Computed properties of Ni2CuSn (P4/mmm)

Ni2CuSn was built from Ni2CuSn (Fm-3m) by rearranging the Cu and Sn atoms into a pattern of space group P4/mmm.

Method
VASP relaxed the cell in PBE, with PBE PAW potentials (Ni, Cu, Sn_d), a 500 eV cutoff, Gaussian smearing of 0.1 eV. A copy was also relaxed with the machine-learned potential PET-OMat-S.

Computing times, on virtual CPUs of a shared server
Method | k-points | One run
PBE (VASP) | 5×5×5 | 2.5 min on 4 CPUs
PET-OMat-S | n/a | under 1 s on 1 CPU
One run is the wall time to compute the 16-atom cell from scratch, at fixed geometry with those k-points, plus any analysis of its bands, orbitals and charges, which differs between methods.

A machine-learned potential finds that this structure, once disturbed, distorts and gains at least 10 meV per atom. The density of states is a broadened average over interpolated bands, and can be 20% or more from the value at the Fermi level itself. The properties listed below are for a state with no moment on Ni.

Structure
data_Ni2CuSn
_symmetry_space_group_name_H-M 'P4/mmm'
_symmetry_Int_Tables_number 123
_cell_length_a 6.301
_cell_length_b 6.301
_cell_length_c 5.475
_cell_angle_alpha 90
_cell_angle_beta 90
_cell_angle_gamma 90
loop_
_atom_site_label
_atom_site_fract_x
_atom_site_fract_y
_atom_site_fract_z
Ni1 0.252 0.252 0.2582
Cu1 0 0 0
Cu2 0 0.5 0.5
Sn1 0.5 0.5 0
Cu3 0.5 0.5 0.5
Sn2 0 0.5 0
Sn3 0 0 0.5

Properties
Property | Method and value
Formation energy (eV/atom) | PBE gives −0.074, PET-OMat-S gives −0.075
Volume per atom (Å³) | PBE gives 13.59, PET-OMat-S gives 13.43
Density of states within 0.4 eV of E_F (states/eV per atom) | PBE gives 0.56

It has no band gap in PBE, and the states at the Fermi level are mainly Ni d.

Stability
At 0 K, PET-OMat-S finds it unstable, with imaginary vibration at the zone centre (down to 49i cm⁻¹). In PBE another ordering, of space group Fm-3m, lies 63 meV/atom lower.